In4AlGa3O12 (R3)

In4AlGa3O12 was modelled from InAlO3 (R3c; itself made from Al2O3 by substitution) by replacing 75% of the Al by Ga in an ordered pattern. Its cell repeats the parent's along one axis only, so it is a superlattice, whose gap and energy can be far from those of a well-mixed alloy.

Our DFT code relaxed the cell in PBE, with our DFT code's soft PAW datasets, plane waves to 420 eV, Gaussian smearing of 0.02 eV. That geometry also served for the hybrid HSE06 (VASP). A copy was also relaxed with the machine-learned potential MACE-MPA-0.

Computing times, on virtual CPUs of a shared Intel Xeon (Granite Rapids) server
Method | k-points | One run
PBE (our DFT code) | 4×4×4 | 93 s on 1 CPU
r2SCAN (our DFT code) | 4×4×4 | 95 s on 4 CPUs
HSE06 (VASP) | 2×2×2 | not given
MACE-MPA-0 | n/a | under 1 s on 1 CPU
One run is the wall time to compute the 20-atom cell from scratch, at fixed geometry with those k-points, plus any analysis of its bands, orbitals and charges, which differs between methods.

Property | PBE | HSE06 | MACE-MPA-0
Band gap (eV) | 1.74 | 3.35 | n/a
Formation energy (eV/atom) | −1.774 | n/a | −1.970
Volume per atom (Å³) | 11.25 | n/a | 11.21
Bulk modulus (GPa) | 160 | n/a | 165

In PBE the gap is nearly direct in this ordered cell; the valence edge is mainly O p; the conduction edge is mainly In s, O s and Ga s.

At 0 K, PBE finds no imaginary vibration at the zone centre.

data_In4AlGa3O12
_symmetry_space_group_name_H-M 'R3'
_symmetry_Int_Tables_number 146
_cell_length_a 5.291
_cell_length_b 5.291
_cell_length_c 27.832
_cell_angle_alpha 90
_cell_angle_beta 90
_cell_angle_gamma 120
loop_
_atom_site_label
_atom_site_fract_x
_atom_site_fract_y
_atom_site_fract_z
O1 0.0537 0.3391 0.041
O2 0.3891 0.0174 0.2064
O3 0.3111 0.2717 0.122
O4 0.2954 0.351 0.2905
Ga1 0 0 0.8216
Ga2 0 0 0.3235
Ga3 0 0 0.5731
Al1 0 0 0.074
In1 0 0 0.9319
In2 0 0 0.4313
In3 0 0 0.683
In4 0 0 0.1819